Relaxed structures: InAlPAs

In InAlPAs, every Al atom was replaced by B or Ga. Each began in the structure of InAlPAs, and the atoms and the lattice relaxed within its symmetry.

InGaPAs (R3m), held on the lattice of InAlPAs, relaxed in PBEsol:
{"group": "R3m", "cell": {"a": 4.087, "c": 19.956}, "sites": [["As", "3a", 0, 0, 0.1297], ["Ga", "3a", 0, 0, 0.5022], ["In", "3a", 0, 0, 0.998], ["P", "3a", 0, 0, 0.6201]]}
